Relaxed structures from a DFT study of interstitial Mg in SiO2 (P3221)

They can include metastable forms and reference structures, such as a clean host or a free molecule. Learned potentials proposed many of the starting structures, and made any amorphous part.

A periodic cell (MgO48Si24, charge +2), relaxed in r2SCAN:
73
Lattice="-4.9196 -8.521 0 -9.8392 0 0 0 0 -10.8317" pbc="T T T"
Si -3.616 -6.195 -10.823
O -7.056 -5.954 -10.205
O -4.675 -1.977 -10.208
O -9.524 -1.815 -10.205
O -12.053 -5.779 -10.12
Mg -4.932 -0.007 -9.902
O -7.124 -2.732 -9.752
O -4.604 -6.714 -9.663
O -9.601 -6.55 -9.672
O -2.13 -2.577 -9.655
Si -6.054 -6.457 -9.023
Si -11.073 -6.262 -8.961
Si -3.574 -2.367 -9.024
Si -8.529 -2.327 -9.05
O -11.398 -7.828 -8.523
O -6.602 -7.837 -8.402
O -9.094 -3.642 -8.325
O -4.026 -3.625 -8.179
O -3.679 -0.908 -8.24
O -8.301 -1.128 -8.002
O -6.009 -5.329 -7.88
O -11.006 -5.296 -7.713
Si -12.373 -8.477 -7.316
Si -7.625 -8.433 -7.311
Si -5.085 -4.261 -7.11
Si -9.999 -4.174 -7.098
O -13.333 -7.334 -6.723
O -8.609 -7.305 -6.72
O -6.012 -3.075 -6.553
O -10.888 -2.998 -6.488
O -6.491 -0.532 -6.168
O -1.908 -0.619 -6.118
O -9.075 -4.836 -5.969
O -4.239 -4.954 -5.931
Si -8.586 -6.281 -5.45
Si -13.51 -6.375 -5.414
Si -6.086 -1.916 -5.429
Si -1.214 -1.867 -5.353
O -7.087 -6.163 -4.881
O -4.64 -1.7 -4.754
O -12.072 -6.181 -4.724
O -9.627 -1.489 -4.693
O -4.689 -7.013 -4.321
O -9.551 -6.828 -4.28
O -7.169 -2.343 -4.322
O -2.177 -2.392 -4.176
Si -6.132 -6.659 -3.683
Si -10.998 -6.609 -3.609
Si -3.668 -2.254 -3.592
Si -8.598 -2.139 -3.616
O -4.16 -3.698 -3.073
O -9.165 -3.561 -3.103
O -11.407 -7.993 -2.872
O -6.808 -7.916 -2.918
O -6.006 -5.51 -2.559
O -10.928 -5.45 -2.485
O -8.404 -1.189 -2.304
O -3.678 -1.226 -2.327
Si -10.005 -4.263 -1.926
Si -5.097 -4.349 -1.946
Si -2.702 -0.094 -1.729
Si -7.446 -0.041 -1.717
O -6.09 -3.211 -1.337
O -10.934 -3.2 -1.153
O -13.219 -7.388 -1.042
O -8.943 -4.896 -0.859
O -8.592 -7.611 -0.814
O -4.203 -4.889 -0.714
O -1.689 -0.693 -0.628
O -6.474 -0.682 -0.504
Si -6.149 -2.251 -0.085
Si -8.494 -6.162 -0.022
Si -10.974 -2.072 -0.011

A periodic cell (MgO48Si24), relaxed in r2SCAN:
73
Lattice="-4.9196 -8.521 0 -9.8392 0 0 0 0 -10.8317" pbc="T T T"
Si -8.581 -6.231 -10.824
Si -6.206 -2.168 -10.719
O -7.121 -5.999 -10.165
O -12.026 -5.611 -10.161
O -4.717 -1.906 -10.168
O -9.517 -1.612 -10.061
Mg -13.326 -8.485 -9.874
O -4.606 -6.665 -9.768
O -2.18 -2.489 -9.806
O -9.657 -6.614 -9.686
O -7.156 -2.758 -9.574
Si -3.595 -2.296 -9.068
Si -6.081 -6.457 -9.035
Si -11.108 -6.363 -9.008
O -11.893 -7.722 -8.654
Si -8.489 -2.243 -8.68
O -9.36 -3.655 -8.548
O -6.484 -7.887 -8.408
O -3.988 -3.685 -8.348
O -3.496 -1.106 -7.986
O -5.956 -5.34 -7.897
O -11.003 -5.443 -7.701
Si -7.686 -0.43 -7.41
Si -7.507 -8.498 -7.288
Si -4.889 -4.354 -7.175
Si -10.046 -4.23 -7.207
O -8.271 -2.024 -7.025
O -8.433 -7.309 -6.723
O -6.261 -0.614 -6.555
O -13.458 -7.849 -6.495
O -10.963 -3.122 -6.478
O -5.663 -3.232 -6.351
O -3.951 -5.23 -6.21
O -9.009 -4.83 -6.114
O -1.732 -0.603 -6.08
Si -5.954 -1.851 -5.569
Si -13.417 -6.615 -5.465
Si -8.482 -6.227 -5.522
Si -1.21 -1.957 -5.372
O -7 -6.034 -4.906
O -11.976 -6.416 -4.759
O -4.601 -1.447 -4.752
O -9.675 -1.612 -4.629
O -7.066 -2.142 -4.422
O -9.422 -6.747 -4.306
O -4.615 -6.863 -4.234
O -2.245 -2.463 -4.238
Si -6.094 -6.559 -3.681
Si -8.477 -2.063 -3.674
Si -10.858 -6.528 -3.621
Si -3.693 -2.144 -3.622
O -4.375 -3.528 -3.131
O -6.72 -7.882 -3.005
O -8.836 -3.483 -2.984
O -10.832 -5.204 -2.684
O -11.185 -7.799 -2.647
O -6.063 -5.427 -2.514
O -8.365 -0.921 -2.512
O -3.549 -1.195 -2.319
Si -9.853 -4.157 -1.924
Si -5.221 -4.189 -1.941
Si -2.617 -0.001 -1.768
Si -12.307 -8.459 -1.727
O -6.168 -3.11 -1.204
O -10.744 -3.025 -1.202
O -8.495 -7.446 -1.051
O -13.206 -7.323 -0.945
O -8.992 -4.905 -0.791
O -4.185 -4.735 -0.806
O -1.556 -0.551 -0.672
O -6.833 -0.72 -0.394
Si -3.574 -5.967 -0.034
Si -10.91 -1.952 -0.008

A periodic cell (MgO48Si24, charge +1, atomic moments summing to 0.3 μB), relaxed in r2SCAN:
73
Lattice="-4.9196 -8.521 0 -9.8392 0 0 0 0 -10.8317" pbc="T T T"
Si -8.568 -6.224 -10.817
O -4.663 -1.713 -10.19
O -12.018 -5.915 -10.11
O -7.222 -5.752 -10.054
O -9.679 -2.107 -10.073
O -4.743 -6.531 -9.805
O -2.306 -2.751 -9.762
Mg -9.732 -0.061 -9.75
O -9.583 -6.792 -9.709
O -7.067 -2.597 -9.741
Si -3.677 -2.28 -9.055
Si -11.001 -6.516 -9.001
Si -6.15 -6.27 -9.001
Si -8.471 -2.458 -9.002
O -6.444 -7.843 -8.54
O -11.503 -7.913 -8.373
O -4.263 -3.576 -8.319
O -8.841 -3.78 -8.196
O -8.547 -1.118 -8.039
O -3.389 -1.106 -7.988
O -10.856 -5.43 -7.816
O -6.036 -5.364 -7.703
Si -7.399 -8.487 -7.327
Si -7.574 -0.019 -7.269
Si -9.918 -4.333 -7.106
Si -5.066 -4.219 -7.084
O -13.48 -7.407 -6.675
O -8.303 -7.32 -6.699
O -10.826 -3.114 -6.577
O -5.987 -3.124 -6.372
O -1.51 -0.578 -6.203
O -6.706 -0.658 -6.082
O -4.044 -4.882 -6.036
O -9.072 -4.956 -5.887
Si -13.413 -6.317 -5.466
Si -10.91 -1.947 -5.46
Si -8.461 -6.364 -5.391
Si -6.076 -1.921 -5.302
O -11.898 -6.206 -4.932
O -9.473 -1.7 -4.779
O -7.031 -6.145 -4.692
O -4.611 -1.563 -4.725
O -9.472 -7.022 -4.314
O -4.531 -6.789 -4.258
O -2.142 -2.371 -4.336
O -7.035 -2.38 -4.095
Si -10.941 -6.695 -3.726
Si -5.964 -6.565 -3.556
Si -8.54 -2.194 -3.552
Si -3.571 -2.156 -3.629
O -4.122 -3.567 -3.074
O -11.532 -8.016 -3.022
O -9.065 -3.617 -3.006
O -6.393 -7.946 -2.83
O -10.864 -5.515 -2.624
O -5.901 -5.394 -2.444
O -8.574 -1.098 -2.355
O -3.41 -1.148 -2.367
Si -10.018 -4.343 -1.94
Si -5.02 -4.17 -1.876
Si -12.49 -8.474 -1.796
Si -2.454 -0.035 -1.709
O -13.314 -7.169 -1.278
O -11.042 -3.255 -1.304
O -5.986 -3.037 -1.256
O -8.251 -7.389 -1.046
O -9.137 -4.918 -0.72
O -4.044 -4.69 -0.683
O -6.628 -0.563 -0.629
O -1.554 -0.735 -0.501
Si -3.562 -6.094 -0.068
Si -6.093 -1.966 -0.053
Si -11.103 -2.289 -0.043

A periodic cell (MgO48Si24, charge +2), relaxed in r2SCAN:
73
Lattice="-4.9196 -8.521 0 -9.8392 0 0 0 0 -10.8317" pbc="T T T"
Si -13.382 -6.323 -10.673
Si -10.978 -2.01 -10.683
O -6.943 -5.944 -10.288
O -4.589 -1.834 -10.281
O -11.917 -6.138 -10.067
O -9.482 -1.817 -10.131
O -9.427 -6.563 -9.677
O -7.041 -2.665 -9.744
O -4.573 -6.796 -9.54
O -2.159 -2.401 -9.504
Si -6.067 -6.488 -9.02
Si -8.443 -2.325 -9.001
Si -3.67 -2.189 -8.978
Si -10.859 -6.543 -8.92
O -6.723 -7.845 -8.458
O -11.236 -7.965 -8.251
O -8.976 -3.683 -8.321
O -4.227 -3.535 -8.3
O -8.266 -1.173 -7.896
O -3.715 -0.998 -7.878
O -10.85 -5.43 -7.757
O -6.051 -5.384 -7.847
Si -7.628 -8.42 -7.255
Si -9.961 -4.229 -7.163
Si -5.13 -4.246 -7.174
Si -7.388 -0.033 -7.18
O -13.27 -7.368 -6.658
O -10.943 -3.056 -6.653
O -8.422 -7.218 -6.522
O -6.117 -3.195 -6.436
O -4.156 -4.89 -6.058
O -1.769 -0.555 -6.116
O -9.086 -4.756 -5.895
O -6.649 -0.679 -5.878
Si -13.43 -6.28 -5.484
Si -1.205 -1.927 -5.519
Si -8.565 -6.167 -5.317
Si -6.138 -2.081 -5.281
O -9.56 -1.643 -4.911
O -12.027 -6.014 -4.741
O -4.7 -1.927 -4.595
O -7.172 -5.864 -4.483
O -4.644 -6.862 -4.382
O -2.115 -2.443 -4.289
O -9.561 -6.743 -4.184
O -7.186 -2.594 -4.072
Si -8.706 -2.092 -3.661
Si -6.005 -6.606 -3.61
Si -11.041 -6.539 -3.587
Si -3.535 -2.303 -3.556
O -11.554 -7.918 -2.941
O -6.538 -7.941 -2.923
O -9.21 -3.503 -2.942
O -3.855 -3.728 -2.845
Mg -7.374 -4.19 -2.495
O -8.63 -1.022 -2.48
O -10.999 -5.42 -2.4
O -5.809 -5.426 -2.441
O -3.492 -1.185 -2.4
Si -12.505 -8.513 -1.788
Si -10.109 -4.266 -1.769
Si -2.55 -0.056 -1.752
Si -4.795 -4.331 -1.712
O -5.977 -3.248 -1.26
O -13.368 -7.364 -1.077
O -8.409 -7.43 -1.119
O -8.785 -4.892 -0.973
O -10.971 -3.245 -0.922
O -6.665 -0.773 -0.722
O -1.595 -0.669 -0.613
O -4.023 -4.894 -0.456
Si -8.414 -6.239 -0.038
Si -6.056 -2.087 -0.041

A periodic cell (MgO48Si24, charge +2), relaxed in r2SCAN:
73
Lattice="-4.9196 -8.521 0 -9.8392 0 0 0 0 -10.8317" pbc="T T T"
Si -8.547 -6.266 -10.813
O -7.082 -5.974 -10.187
O -9.641 -1.782 -10.197
O -4.645 -1.786 -10.167
O -11.95 -5.894 -10.13
O -4.662 -6.737 -9.806
O -2.243 -2.638 -9.656
O -7.148 -2.515 -9.749
O -9.532 -6.753 -9.635
Si -10.973 -6.506 -8.964
Si -6.109 -6.449 -9.001
Si -8.556 -2.314 -9.019
Si -3.677 -2.284 -8.978
O -6.512 -7.932 -8.494
O -11.592 -7.895 -8.437
O -9.096 -3.683 -8.409
O -4.219 -3.637 -8.312
O -8.53 -1.111 -7.951
O -3.501 -1.12 -7.889
O -10.908 -5.443 -7.76
O -6.015 -5.409 -7.808
Si -7.466 -8.501 -7.274
Si -12.514 -8.501 -7.248
Si -9.975 -4.27 -7.165
Si -5.124 -4.241 -7.118
O -8.358 -7.294 -6.696
O -13.465 -7.349 -6.639
O -10.882 -3.088 -6.564
O -6.092 -3.114 -6.504
O -6.673 -0.599 -6.084
O -1.62 -0.572 -6.099
O -4.187 -4.869 -5.973
O -8.988 -4.844 -6.026
Si -8.464 -6.261 -5.454
Si -3.623 -6.276 -5.42
Si -1.131 -1.952 -5.42
Si -6.114 -1.94 -5.385
O -11.961 -6.069 -4.865
O -7.023 -6.071 -4.756
O -4.627 -1.679 -4.811
O -9.529 -1.688 -4.743
O -9.487 -6.834 -4.333
O -2.158 -2.44 -4.274
O -4.554 -6.815 -4.204
O -7.063 -2.366 -4.144
Si -10.947 -6.561 -3.719
Si -3.634 -2.247 -3.672
Si -6.026 -6.565 -3.593
Si -8.555 -2.194 -3.567
O -4.181 -3.643 -3.077
O -11.506 -7.919 -3.028
O -6.539 -7.941 -2.892
O -9.066 -3.588 -2.946
O -10.881 -5.473 -2.526
O -5.959 -5.465 -2.402
O -3.566 -1.192 -2.429
O -8.536 -1.08 -2.349
Si -9.985 -4.325 -1.859
Si -5.069 -4.233 -1.875
Si -12.369 -8.515 -1.84
Si -2.647 -0.042 -1.821
O -11.012 -3.264 -1.18
O -6.004 -3.109 -1.205
O -8.439 -7.442 -1.088
O -13.341 -7.398 -1.042
O -9.068 -4.912 -0.669
O -4.052 -4.773 -0.708
O -1.643 -0.718 -0.646
O -6.564 -0.603 -0.647
Mg -14.707 -8.438 -0.011
Si -3.512 -6.083 -0.005
Si -1.281 -2.216 -0.003
Si -6.077 -2.016 -0.023

A periodic cell (MgO48Si24, charge +1, atomic moments summing to 0.5 μB), relaxed in r2SCAN:
73
Lattice="-4.9196 -8.521 0 -9.8392 0 0 0 0 -10.8317" pbc="T T T"
Si -8.667 -6.21 -10.825
Si -6.177 -2.082 -10.757
O -9.481 -1.867 -10.629
O -7.205 -5.93 -10.167
O -12.037 -6.089 -10.126
O -4.734 -1.907 -10.057
O -2.123 -2.325 -9.793
O -4.689 -6.732 -9.74
O -9.579 -6.797 -9.621
O -7.241 -2.549 -9.602
Si -6.114 -6.425 -9.092
Si -8.792 -1.922 -9.124
Si -11.047 -6.623 -8.977
Si -3.533 -2.21 -9.04
O -9.329 -3.477 -8.512
O -11.555 -8.014 -8.334
O -6.56 -7.711 -8.257
O -3.803 -3.628 -8.282
O -6.001 -5.105 -8.057
O -3.491 -1.058 -7.914
O -10.983 -5.494 -7.801
Mg -7.437 -3.618 -7.73
O -8.076 -1.613 -7.496
Si -10.131 -4.234 -7.312
Si -7.487 -8.485 -7.183
Si -4.824 -4.262 -7.238
Si -7.425 -0.177 -7.095
O -5.829 -3.116 -6.595
O -13.427 -7.639 -6.534
O -8.45 -7.386 -6.503
O -8.797 -4.777 -6.441
O -11.015 -3.241 -6.429
O -4.115 -5.103 -6.111
O -1.63 -0.671 -6.075
O -6.372 -0.566 -5.924
Si -8.464 -6.126 -5.508
Si -13.481 -6.483 -5.407
Si -5.928 -1.998 -5.351
Si -10.965 -2.021 -5.35
O -7.008 -5.834 -4.876
O -12.034 -6.224 -4.783
O -9.462 -1.832 -4.809
O -4.459 -1.831 -4.769
O -4.685 -6.872 -4.252
O -9.515 -6.429 -4.341
O -7.004 -2.599 -4.311
O -2.059 -2.448 -4.104
Si -6.131 -6.48 -3.661
Si -10.958 -6.491 -3.618
Si -8.451 -2.281 -3.629
Si -3.546 -2.279 -3.511
O -6.86 -7.812 -3.132
O -11.267 -7.887 -2.865
O -9.005 -3.609 -2.901
O -4.151 -3.647 -2.928
O -8.315 -1.076 -2.579
O -11.01 -5.317 -2.525
O -5.999 -5.434 -2.443
O -3.631 -1.136 -2.377
Si -7.642 -8.428 -1.862
Si -12.335 -8.512 -1.806
Si -5.088 -4.278 -1.776
Si -10.085 -4.195 -1.838
O -11.126 -3.054 -1.357
O -13.314 -7.367 -1.214
O -8.561 -7.301 -1.175
O -6.069 -3.188 -1.101
O -1.672 -0.471 -0.773
O -4.115 -4.874 -0.635
O -9.276 -4.848 -0.592
O -6.625 -0.674 -0.572
Si -1.189 -1.91 -0.221
Si -13.451 -6.278 -0.034

A periodic cell (MgO48Si24, charge +1, atomic moments summing to 0.3 μB), relaxed in r2SCAN:
73
Lattice="-4.9196 -8.521 0 -9.8392 0 0 0 0 -10.8317" pbc="T T T"
Si -13.365 -6.247 -10.77
Si -8.357 -6.16 -10.756
Si -6.17 -2.169 -10.764
Si -10.877 -2.067 -10.82
O -4.678 -1.659 -10.318
O -11.877 -6.044 -10.196
O -6.929 -5.818 -10.104
O -9.449 -1.915 -10.11
O -2.193 -2.327 -9.735
O -4.508 -6.665 -9.561
O -9.36 -6.64 -9.578
O -7.028 -2.575 -9.486
Si -3.651 -2.112 -9.101
Si -10.879 -6.519 -9.015
Si -5.969 -6.406 -8.931
Si -8.502 -2.303 -8.866
O -4.19 -3.485 -8.456
O -11.37 -7.941 -8.416
O -6.566 -7.795 -8.373
O -9.03 -3.632 -8.147
O -3.61 -0.97 -7.969
O -10.926 -5.418 -7.831
O -8.426 -1.079 -7.829
O -5.902 -5.331 -7.73
Si -7.554 -8.418 -7.257
Si -12.371 -8.454 -7.247
Si -4.976 -4.126 -7.191
Si -10.078 -4.266 -7.092
O -13.28 -7.231 -6.726
O -8.462 -7.272 -6.581
O -11.095 -3.138 -6.541
O -5.896 -3.009 -6.484
O -3.931 -4.711 -6.098
O -1.751 -0.598 -6.101
O -6.587 -0.515 -6.008
O -9.237 -4.871 -5.854
Si -13.362 -6.163 -5.524
Si -1.222 -1.961 -5.433
Si -8.577 -6.246 -5.342
Si -6.057 -1.884 -5.343
O -9.548 -1.784 -4.905
O -11.945 -6.074 -4.763
O -7.124 -5.935 -4.719
O -4.637 -1.585 -4.624
O -4.604 -6.679 -4.447
O -9.516 -6.895 -4.18
O -7.089 -2.407 -4.212
O -2.151 -2.345 -4.154
Si -6.002 -6.471 -3.703
Si -8.603 -2.245 -3.683
Si -10.983 -6.57 -3.581
Si -3.607 -2.13 -3.518
O -6.447 -7.905 -3.088
O -9.102 -3.618 -3.016
O -11.5 -7.968 -2.862
O -4.146 -3.476 -2.841
O -5.854 -5.455 -2.466
O -10.918 -5.424 -2.455
O -8.669 -1.081 -2.543
O -3.499 -0.972 -2.317
Si -7.18 -8.497 -1.81
Si -9.944 -4.308 -1.823
Si -5.006 -4.298 -1.75
Si -7.707 -0.044 -1.814
Mg -9.884 -8.391 -1.225
O -13.442 -7.416 -1.071
O -10.894 -3.251 -1.071
O -8.091 -7.429 -0.965
O -6.071 -3.33 -1.021
O -8.882 -4.893 -0.751
O -6.727 -0.853 -0.751
O -1.281 -0.684 -0.785
O -4.001 -4.876 -0.637

A periodic cell (MgO48Si24), relaxed in r2SCAN:
73
Lattice="-4.9196 -8.521 0 -9.8392 0 0 0 0 -10.8317" pbc="T T T"
Si -6.114 -1.977 -10.829
Mg -2.333 -3.801 -10.641
O -7.042 -6.264 -10.209
O -9.553 -1.473 -10.155
Si -1.186 -0.724 -10.203
O -11.973 -5.829 -10.138
O -4.682 -1.675 -10.145
O -4.425 -6.982 -9.704
O -9.552 -6.718 -9.719
O -7.154 -2.439 -9.702
O -2.199 -2.07 -9.622
Si -5.988 -6.918 -9.119
Si -8.603 -2.15 -9.056
Si -10.948 -6.482 -8.993
Si -3.673 -1.952 -8.913
O -9.21 -3.538 -8.488
O -11.56 -7.858 -8.443
O -5.743 -5.402 -8.317
O -3.973 -3.436 -8.345
O -3.653 -0.76 -7.857
O -10.9 -5.377 -7.822
O -8.442 -1.151 -7.793
O -6.332 -7.694 -7.701
Si -5.022 -4.324 -7.415
Si -10.038 -4.132 -7.24
Si -7.456 -0.025 -7.211
Si -7.588 -8.34 -6.961
O -6.052 -3.265 -6.729
O -11.032 -3.004 -6.652
O -13.249 -7.446 -6.453
O -8.54 -7.145 -6.479
O -4.119 -4.942 -6.214
O -6.407 -0.711 -6.198
O -9.077 -4.635 -6.043
O -2.065 -0.69 -5.754
Si -6.086 -2.157 -5.546
Si -3.611 -6.238 -5.413
Si -8.548 -5.996 -5.353
Si -1.289 -2.04 -5.351
O -4.638 -2.056 -4.848
O -9.654 -1.739 -4.782
O -12.044 -5.914 -4.688
O -7.086 -5.738 -4.714
O -7.185 -2.54 -4.426
O -4.684 -6.693 -4.291
O -9.531 -6.563 -4.221
O -2.17 -2.747 -4.197
Si -8.601 -2.292 -3.684
Si -11.003 -6.492 -3.591
Si -6.128 -6.459 -3.623
Si -3.642 -2.41 -3.635
O -6.788 -7.844 -3.162
O -11.475 -7.964 -3.112
O -9.109 -3.671 -3.029
O -4.156 -3.75 -2.895
O -3.62 -1.194 -2.576
O -8.439 -1.162 -2.534
O -10.905 -5.536 -2.313
O -5.962 -5.537 -2.287
Si -2.678 -0.034 -1.952
Si -7.48 -0.032 -1.931
Si -9.958 -4.305 -1.784
Si -5.083 -4.324 -1.726
O -13.232 -7.315 -1.275
O -8.565 -7.507 -1.189
O -10.927 -3.316 -1.06
O -5.976 -3.171 -1.076
O -1.595 -0.642 -0.952
O -8.851 -4.94 -0.758
O -6.579 -0.631 -0.738
O -4.033 -4.851 -0.539
Si -8.486 -6.341 -0.065
Si -13.38 -6.347 -0.014

A periodic cell (MgO48Si24), relaxed in r2SCAN:
73
Lattice="-4.9196 -8.521 0 -9.8392 0 0 0 0 -10.8317" pbc="T T T"
Si -6.179 -2.089 -10.721
O -9.528 -1.508 -10.381
O -7.193 -6.044 -10.171
O -12.022 -5.932 -10.191
O -4.694 -1.949 -10.109
O -4.648 -6.725 -9.752
O -2.096 -2.385 -9.821
O -9.622 -6.808 -9.656
O -7.213 -2.495 -9.507
Si -6.085 -6.494 -9.096
Si -3.51 -2.279 -9.076
Si -11.09 -6.547 -9.013
Si -8.684 -1.7 -8.992
O -11.732 -7.876 -8.418
O -3.776 -3.716 -8.367
O -9.282 -3.24 -8.381
O -6.5 -7.821 -8.297
O -5.99 -5.179 -8.073
O -3.461 -1.122 -7.956
O -10.927 -5.361 -7.904
Mg -7.373 -3.664 -7.636
Si -4.753 -4.364 -7.275
Si -10.095 -4.145 -7.293
Si -7.516 -0.326 -7.232
Si -2.564 -0.013 -7.215
O -7.616 -1.954 -6.705
O -8.41 -7.371 -6.603
O -5.668 -3.252 -6.574
O -8.797 -4.796 -6.456
O -13.506 -7.884 -6.426
O -4.003 -5.311 -6.275
O -11.012 -3.262 -6.337
O -6.156 -0.312 -6.189
O -1.674 -0.697 -6.063
Si -8.479 -6.161 -5.554
Si -6.13 -1.866 -5.628
Si -13.478 -6.637 -5.424
Si -1.215 -2.029 -5.271
O -7.032 -5.87 -4.901
O -4.633 -1.754 -4.879
O -12.071 -6.282 -4.744
O -9.609 -1.79 -4.628
O -9.527 -6.48 -4.393
O -7.003 -2.389 -4.309
O -4.711 -6.856 -4.239
O -2.247 -2.452 -4.116
Si -6.167 -6.499 -3.672
Si -10.95 -6.503 -3.624
Si -8.435 -2.229 -3.609
Si -3.777 -2.222 -3.629
O -6.888 -7.845 -3.153
O -4.339 -3.589 -2.978
O -8.87 -3.635 -2.92
O -11.248 -7.869 -2.811
O -10.922 -5.279 -2.564
O -8.339 -1.072 -2.483
O -6.091 -5.454 -2.444
O -3.756 -1.114 -2.438
Si -7.709 -8.469 -1.909
Si -9.954 -4.196 -1.856
Si -12.319 -8.506 -1.768
Si -5.198 -4.267 -1.805
O -10.862 -2.984 -1.308
O -13.283 -7.341 -1.197
O -8.598 -7.325 -1.206
O -6.176 -3.225 -1.042
O -1.747 -0.503 -0.807
O -4.176 -4.863 -0.701
O -9.178 -4.861 -0.597
O -6.615 -0.676 -0.53
Si -1.131 -1.85 -0.173
Si -3.602 -6.219 -0.055
Si -8.66 -6.263 0

A periodic cell (MgO108Si54, charge +2), relaxed in r2SCAN:
163
Lattice="7.3794 -4.2605 -10.8317 0 8.521 -10.8317 7.3794 4.2605 10.8317" pbc="T T T"
O 8.858 5.486 -17.538
O 5.667 3.675 -16.895
Si 6.189 2.289 -16.257
O 7.631 2.567 -15.588
O 7.685 5.979 -15.163
Si 8.649 2.009 -14.465
Si 6.237 6.213 -14.488
Si 11.143 6.234 -14.44
O 8.122 0.603 -13.87
O 5.71 4.814 -13.881
O 10.621 4.836 -13.825
O 6.309 7.287 -13.259
O 11.198 7.344 -13.265
O 8.756 3.065 -13.247
Si 7.21 0.004 -12.676
Si 4.776 4.167 -12.734
Si 9.707 4.214 -12.645
O 3.789 5.321 -12.145
O 6.294 1.157 -12.023
O 8.764 5.365 -12.01
O 8.175 -0.61 -11.531
O 5.682 3.644 -11.502
O 10.646 3.626 -11.469
O 8.184 7.848 -11.45
O 13.058 7.897 -11.452
O 3.382 7.851 -11.361
Si 3.695 6.29 -10.908
Si 8.67 -1.944 -10.806
Si 6.234 2.261 -10.85
Si 8.745 6.464 -10.84
Si 13.588 6.508 -10.833
O 7.691 2.51 -10.207
O 5.177 6.581 -10.214
O 10.185 6.7 -10.19
Mg 4.907 8.516 -9.916
O 10.148 1.735 -9.661
O 5.235 1.779 -9.676
O 2.725 5.856 -9.729
O 7.717 5.973 -9.671
O 7.684 -2.459 -9.646
O 12.638 6.002 -9.628
Si 1.286 6.214 -9.052
Si 6.205 -2.237 -9.025
Si 3.777 2.018 -9.032
Si 8.682 1.984 -9.036
Si 6.282 6.185 -9.028
Si 11.174 6.231 -8.995
O 3.383 9.186 -8.504
O 8.134 0.603 -8.404
O 8.192 9.19 -8.41
O 13.058 9.154 -8.404
O 10.648 4.856 -8.341
O 5.794 4.918 -8.227
O 6.176 7.639 -8.226
O 1.496 7.416 -7.99
O 8.756 3.089 -7.864
O 3.852 3.167 -7.894
O 11.188 7.391 -7.871
O 6.259 -1.133 -7.846
Si 2.377 8.56 -7.301
Si 7.193 8.601 -7.297
Si 7.202 0.015 -7.219
Si 9.673 4.238 -7.209
Si 4.751 4.266 -7.155
Si 12.117 8.546 -7.236
O 6.281 1.171 -6.571
O 3.814 5.45 -6.603
O 8.684 5.377 -6.638
O 13.675 5.433 -6.585
O 11.182 9.703 -6.607
O 6.296 9.752 -6.62
O 11.196 1.208 -6.511
O 7.991 7.807 -6.168
O 8.151 -0.599 -6.058
O 3.318 7.963 -6.146
O 3.222 -0.583 -6.017
O 5.624 3.637 -5.965
O 0.785 3.664 -6.004
O 10.55 3.673 -5.975
Si 8.706 -1.987 -5.46
Si 8.621 6.487 -5.471
Si 3.759 -1.982 -5.418
Si 1.285 2.259 -5.386
Si 6.21 2.255 -5.378
Si 3.759 6.573 -5.439
Si 11.094 2.304 -5.326
O 5.225 -1.751 -4.783
O 10.145 -1.769 -4.773
O 7.674 2.517 -4.761
O 5.219 6.813 -4.807
O 10.082 6.779 -4.85
O 2.757 2.422 -4.741
O 12.566 2.528 -4.717
O 7.657 6.008 -4.272
O 12.546 5.997 -4.307
O 2.725 6.089 -4.307
O 5.225 10.259 -4.257
O 5.243 1.727 -4.191
O 10.099 1.765 -4.163
O 10.158 10.273 -4.242
Si 11.077 6.222 -3.695
Si 3.771 1.96 -3.582
Si 8.63 2.039 -3.554
Si 13.58 1.984 -3.586
Si 6.202 6.277 -3.638
Si 8.715 10.497 -3.564
O 5.623 4.89 -3.055
O 10.521 4.853 -3.055
O 13.073 0.585 -2.964
O 3.33 0.57 -2.874
O 8.012 0.709 -2.865
O 8.173 9.116 -2.94
O 11.19 7.302 -2.496
O 3.8 3.093 -2.425
O 8.668 3.144 -2.381
O 13.65 3.091 -2.412
O 6.286 7.357 -2.443
O 8.853 11.575 -2.343
Si 4.748 4.266 -1.864
Si 12.13 -0.019 -1.798
Si 9.656 4.287 -1.812
Si 7.206 8.509 -1.79
Si 7.197 -0.08 -1.743
Si 2.38 -0.033 -1.73
O 11.205 1.145 -1.175
O 6.26 9.663 -1.178
O 3.86 5.374 -1.125
O 8.743 5.435 -1.147
O 1.507 1.109 -1.029
O 6.178 0.887 -0.824
O 5.787 3.604 -0.796
O 10.639 3.671 -0.686
O 8.124 7.92 -0.596
Si 6.281 2.329 -0.009
Si 11.174 2.295 -0.04
Si 3.784 6.512 0.025
Si 8.675 6.538 0.029
O 7.713 2.541 0.639
O 12.63 2.533 0.607
O 10.147 6.782 0.643
O 7.692 10.996 0.61
O 2.721 2.678 0.718
O 5.238 6.748 0.675
O 10.181 1.811 1.146
O 5.176 1.93 1.177
O 7.696 6.016 1.208
Si 8.745 2.054 1.805
Si 6.235 6.262 1.848
Si 3.701 2.231 1.883
O 5.688 4.877 2.492
O 10.64 4.912 2.475
O 8.156 9.139 2.49
O 8.766 3.156 2.971
O 6.294 7.365 3.024
O 3.809 3.187 3.128
Si 9.693 4.303 3.633
Si 4.788 4.347 3.724
Si 7.221 8.521 3.657
O 8.727 5.434 4.25
O 5.729 3.705 4.862
Si 6.242 2.294 5.455
O 7.696 2.5 6.122
O 7.66 6.009 6.602
